Relaxed structures: RuPtCu2Al2

In RuPtCu2Al2, every Ru atom was replaced by Rh or Ir. Each began in the structure of RuPtCu2Al2, and the atoms and the lattice relaxed within its symmetry.

RuPtCu2Al2 (Fmm2), unstable to distortion according to a learned potential, relaxed in HSEsol+SOC:
{"group": "Fmm2", "cell": {"a": 4.776, "b": 9.415, "c": 7.272}, "sites": [["Al", "8c", 0, 0.1325, 0.0016], ["Cu", "8b", 0.25, 0.25, 0.2549], ["Pt", "4a", 0, 0, 0.6713], ["Ru", "4a", 0, 0, 0.3158]]}

RhPtCu2Al2 (Fmm2), unstable to distortion according to a learned potential, relaxed in PBEsol:
{"group": "Fmm2", "cell": {"a": 5.066, "b": 9.179, "c": 7.227}, "sites": [["Al", "8c", 0, 0.1387, 0.0009], ["Cu", "8b", 0.25, 0.25, 0.2514], ["Pt", "4a", 0, 0, 0.6908], ["Rh", "4a", 0, 0, 0.3046]]}

RhPtCu2Al2 (Fmm2), unstable to distortion according to a learned potential, relaxed in HSE06:
{"group": "Fmm2", "cell": {"a": 5.227, "b": 9.282, "c": 7.144}, "sites": [["Al", "8c", 0, 0.1364, 0.0012], ["Cu", "8b", 0.25, 0.25, 0.2515], ["Pt", "4a", 0, 0, 0.6982], ["Rh", "4a", 0, 0, 0.2963]]}

RhPtCu2Al2 (Fmm2), unstable to distortion according to a learned potential, relaxed in HSEsol+SOC:
{"group": "Fmm2", "cell": {"a": 5.127, "b": 9.147, "c": 7.13}, "sites": [["Al", "8c", 0, 0.1373, 0.0012], ["Cu", "8b", 0.25, 0.25, 0.2513], ["Pt", "4a", 0, 0, 0.6938], ["Rh", "4a", 0, 0, 0.3012]]}

IrPtCu2Al2 (Fmm2), unstable to distortion according to a learned potential, relaxed in HSEsol+SOC:
{"group": "Fmm2", "cell": {"a": 5.142, "b": 9.119, "c": 7.17}, "sites": [["Al", "8c", 0, 0.1382, 0.0003], ["Cu", "8b", 0.25, 0.25, 0.2538], ["Ir", "4a", 0, 0, 0.2985], ["Pt", "4a", 0, 0, 0.6933]]}
